Relaxed structures: ZrWTe8

In ZrWTe8, a fraction x of the W atoms was replaced by Mo. Every composition used one cell of 20 atoms with 2 of these sites, and the atoms and the lattice relaxed.

ZrWTe8 (P422), relaxed in PBEsol (Quantum ESPRESSO):
{"group": "P422", "cell": {"a": 6.479, "c": 6.89}, "sites": [["Te", "8p", 0.1461, 0.3267, 0.2638], ["W", "1b", 0, 0, 0.5], ["Zr", "1a", 0, 0, 0]]}

ZrMoTe8 (P422), relaxed in PBEsol (Quantum ESPRESSO):
{"group": "P422", "cell": {"a": 6.464, "c": 6.89}, "sites": [["Mo", "1b", 0, 0, 0.5], ["Te", "8p", 0.1466, 0.3272, 0.264], ["Zr", "1a", 0, 0, 0]]}
